Relaxed structures: LaB2O4Cl

In LaB2O4Cl, one O atom in 16 (site 3 of 4) was replaced by N or F. All runs used one cell of 32 atoms, in which the atoms and the lattice relaxed.

LaB2O4Cl (P-1), relaxed in PBEsol (VASP):
{"group": "P-1", "cell": {"a": 4.23, "b": 6.583, "c": 8.078, "alpha": 82.72, "beta": 89.38, "gamma": 72.18}, "sites": [["B", "2i", 0.1683, 0.348, 0.8509], ["B", "2i", 0.4346, 0.4381, 0.1948], ["Cl", "2i", 0.1504, 0.1996, 0.5457], ["La", "2i", 0.2111, 0.0338, 0.2221], ["O", "2i", 0.0958, 0.464, 0.1791], ["O", "2i", 0.1615, 0.1525, 0.9213], ["O", "2i", 0.3661, 0.764, 0.7891], ["O", "2i", 0.4823, 0.3717, 0.818]]}

N substituting for O (site 3 of 4) in LaB2O4Cl (P-1), 1 in 16, spin-polarized, relaxed in PBEsol (VASP):
32
Lattice="-2.215 6.3121 -0.0219 -8.4476 0.0194 0.0176 -4.1421 1.154 8.0097" pbc="T T T"
O -7.444 5.464 0.621
O -3.188 5.452 0.638
B -7.863 4.308 1.173
B -3.615 4.315 1.226
O -7.113 3.161 1.385
B -5.733 3.068 1.547
O -2.898 3.156 1.464
O -9.227 4.193 1.463
O -4.989 4.247 1.525
B -9.961 3.014 1.578
O -9.517 1.764 1.694
N -5.21 1.786 1.659
La -3.226 0.433 1.776
La -7.478 0.489 1.809
Cl -7.472 5.565 3.638
Cl -11.613 5.599 3.652
Cl -3.158 1.848 4.352
Cl -7.374 1.891 4.367
La -11.55 7.011 6.228
La -7.335 6.986 6.215
O -5.297 5.722 6.315
B -4.86 4.468 6.427
O -9.519 5.725 6.359
O -9.822 3.288 6.501
O -5.591 3.287 6.52
B -9.084 4.468 6.452
O -11.926 4.336 6.56
O -7.704 4.317 6.585
B -11.189 3.186 6.803
B -6.958 3.169 6.803
O -11.603 2.043 7.39
O -7.36 2.008 7.361

F substituting for O (site 3 of 4) in LaB2O4Cl (P-1), 1 in 16, spin-polarized, relaxed in PBEsol (VASP):
32
Lattice="-2.229 6.2357 -0.0405 -8.5158 0.0134 0.087 -4.2407 1.0898 8.0094" pbc="T T T"
O -3.18 5.376 0.57
O -7.463 5.389 0.679
B -3.63 4.205 1.096
B -7.883 4.217 1.226
O -4.993 4.115 1.295
O -2.888 3.071 1.394
O -9.276 4.104 1.422
O -7.13 3.105 1.54
B -10.022 2.946 1.588
F -5.287 1.765 1.729
La -7.6 0.43 1.838
La -3.167 0.351 1.791
O -9.584 1.697 1.758
B -5.77 3.142 1.982
Cl -7.596 5.571 3.605
Cl -11.782 5.449 3.656
Cl -3.159 1.803 4.336
Cl -7.555 1.839 4.422
O -5.411 5.621 6.248
La -7.45 6.88 6.164
O -9.661 5.636 6.309
La -11.71 6.871 6.262
B -4.976 4.376 6.413
B -9.23 4.393 6.498
O -5.718 3.206 6.566
O -12.104 4.247 6.621
O -7.841 4.238 6.57
O -9.972 3.226 6.666
B -7.094 3.101 6.837
B -11.346 3.121 6.913
O -7.51 1.963 7.433
O -11.779 1.969 7.465
